Crystal record: La4Pd4ZnSn3 (Pm)

La4Pd4ZnSn3 was modelled from LaPdZn (Pnma) by replacing 75% of the Zn by Sn in an ordered pattern.

Method
Structure relaxed by r2SCAN in a DFT program. Relaxed separately: the hybrid HSE06, PBEsol and the machine-learned potential PET-MAD-S 1.6.

Computing times, on virtual CPUs of a shared AMD EPYC server
Method | k-points | One run
r2SCAN | 5×8×4 | 2 min on 2 CPUs
PBEsol | 5×8×4 | 2.2 min on 1 CPU
r2SCAN+SOC | 5×8×4 | 3.4 min on 6 CPUs
HSE06 | 5×8×4 | 2.2 min on 12 CPUs
PET-MAD-S 1.6 | n/a | under 1 s on 1 CPU
One run is the wall time to compute the 12-atom cell from scratch, at fixed geometry with those k-points, plus any analysis of its bands, orbitals and charges, which differs between methods.

HSE06 tends to make a metal's bands too wide and its moments too large, so a GGA is often nearer to measurement. The density of states is a broadened average over interpolated bands, and can be 20% or more from the value at the Fermi level itself.

Structure
The crystal is monoclinic (Pm). Its primitive cell in extended XYZ format, in Å:
12
Lattice="0.2075 7.6185 0 0 0 4.7358 7.9497 0.2324 0" pbc="T T T"
Sn 0.852 5.223 1.184
Sn 7.301 2.683 3.552
Sn 4.804 6.456 3.552
Zn 3.359 1.455 1.184
Pd 3.453 6.105 1.184
Pd 4.675 1.665 3.552
Pd 7.395 5.552 3.552
Pd 0.81 2.222 1.184
La 5.642 4.198 1.184
La 2.517 3.607 3.552
La 1.763 7.564 3.552
La 6.371 0.376 1.184

Stability
At 0 K, PBEsol finds no imaginary vibration at the zone centre. Its r2SCAN energy of mixing from LaPdZn and LaPdSn in the Pnma structure is +9 meV/atom.

Properties
Property | r2SCAN | HSE06 | PBEsol | PET-MAD-S 1.6
Formation energy (eV/atom) | −0.906 | −1.008 | −0.864 | −0.909
Volume per atom (Å³) | 23.88 | 23.89 | 22.93 | 23.93
Bulk modulus (GPa) | 77 | n/a | 85 | 63
Density of states within 0.4 eV of E_F (states/eV per atom) | 0.56 | 0.44 | 0.63 | n/a
Shear modulus (GPa) | 25 | n/a | 25 | 22
Debye temperature from elasticity (K) | 203 | n/a | 204 | 191

It has no band gap in r2SCAN. It has none in HSE06 either.